Relaxed structures: Mn3NiN

In Mn3NiN, every N atom was replaced by C, O, P or As. Each began in the structure of Mn3NiN, and the atoms and the lattice relaxed within its symmetry.

Mn3NiC (P4/mmm), held on the lattice of Mn3NiN, spin-polarized, relaxed in PBEsol (VASP) (doubtful):
{"group": "P4/mmm", "cell": {"a": 3.696, "c": 3.729}, "sites": [["C", "1d", 0.5, 0.5, 0.5], ["Mn", "1a", 0, 0, 0], ["Mn", "2e", 0, 0.5, 0.5], ["Ni", "1c", 0.5, 0.5, 0]]}
